Crystal record: Li9NSe3 (Pm-3m)

This crystal was built from Li9NS3 (Pm-3m) by replacing S by Se.

How was it computed?
Structure relaxed by PBEsol in the program Quantum ESPRESSO. Relaxed separately: the hybrid HSE06 (VASP) and the machine-learned potential PET-OMat-S.

Computing times, on virtual CPUs of a shared AMD EPYC server
Method | k-points | One run
PBEsol (Quantum ESPRESSO) | 5×5×5 | 3.2 min on 1 CPU
r2SCAN (VASP) | 5×5×5 | not given
TASK (VASP) | 5×5×5 | not given
DSH (VASP) | 3×3×3 | not given
HSE06 (VASP) | 3×3×3 | not given
PET-OMat-S | n/a | under 1 s on 1 CPU
One run is the wall time to compute the 13-atom cell from scratch, at fixed geometry with those k-points, plus any analysis of its bands, orbitals and charges, which differs between methods. One run of DSH (VASP) leaves out the run for its permittivity. Semilocal runs correct the energies, forces and stresses of HSE06 (VASP) for a coarse k-mesh, and a single run's time leaves them out.

For the thermal conductivity, force constants were fitted to randomly displaced supercells, with k-meshes of their own, for the phonons' Boltzmann equation with three-phonon, four-phonon and isotope scattering. The crystal is perfect, ordered and at its 0 K volume, and conduction and scattering by electrons are left out. With PBEsol, half of about 90 measured crystals came within a fifth and nine in ten within a factor of 1.7, not counting the softest and most anharmonic, for which no value is given. Heat that tunnels between modes is added, by Wigner's formula. Where vibrations are sensitive to thermal motion, as here, PBEsol has typically come out a sixth too low. The HSE06 k-mesh is coarse, which can put its gap about 0.05 eV off.

Where are the atoms?
The crystal is cubic, Pm-3m (No. 221), with a = 5.662 Å. Its sites are Li 1a (0, 0, 0), 8g (0.288, 0.288, 0.288); N 1b (1/2, 1/2, 1/2); Se 3d (0, 0, 1/2).

What does the calculation predict?
Property | Method and value
Band gap (eV) | PBEsol gives 2.16, HSE06 gives 3.22
Formation energy (eV/atom) | PBEsol gives −1.010, HSE06 gives −1.087, PET-OMat-S gives −1.007
Volume per atom (Å³) | PBEsol gives 13.96, HSE06 gives 14.09, PET-OMat-S gives 14.42
Mean lattice thermal conductivity at 300 K (W/(m K)) | PBEsol gives 2.95

In PBEsol the gap is direct; the valence edge is mainly N p and Se p.

What is known of its stability?
At 0 K, PBEsol finds no imaginary vibration at the zone centre.